In2ScAlN4 (I-42m)

In2ScAlN4 was modelled from In2GaAlN4 (I-4; itself made from InAlN2 by substitution) by rearranging the Ga and In atoms into a pattern of space group I-42m, then replacing Ga by Sc.

The geometry is from PBE (Quantum ESPRESSO, 50 Ry cutoff) under symmetry constraints. Single-point runs followed with mBJ (VASP). Values from the machine-learned potential PET-MAD-S 1.6 follow a separate relaxation.

Computing times, on virtual CPUs of a shared server
Method | k-points | One run
PBE (Quantum ESPRESSO) | 7×7×7 | 2.2 min on 2 CPUs
mBJ (VASP) | 7×7×7 | not given
PET-MAD-S 1.6 | n/a | under 1 s on 1 CPU
One run is the wall time to compute the 8-atom cell from scratch, at fixed geometry with those k-points, plus any analysis of its bands, orbitals and charges, which differs between methods.

Property | Method and value
Band gap (eV) | PBE gives 1.57, mBJ gives 2.56
Formation energy (eV/atom) | PBE gives −0.666, PET-MAD-S 1.6 gives −0.890
Volume per atom (Å³) | PBE gives 14.12, PET-MAD-S 1.6 gives 13.90
Bulk modulus (GPa) | PET-MAD-S 1.6 gives 153
Harmonic-mean electron mass (m_e) | PBE gives 0.233

In PBE the gap is nearly direct; the valence edge is mainly N p.

At 0 K, PET-MAD-S 1.6 finds no imaginary vibration in a supercell of 64 atoms.

Tetragonal, I-42m (No. 121), with a = 4.876 Å, c = 9.501 Å
N 8i (0.266, 0.266, 0.111)
Al 2b (0, 0, 1/2)
In 4d (0, 1/2, 1/4)
Sc 2a (0, 0, 0)

Sc has 4 N at 2.12 Å; Al has 4 N at 1.93 Å; In has 4 N at 2.17 Å.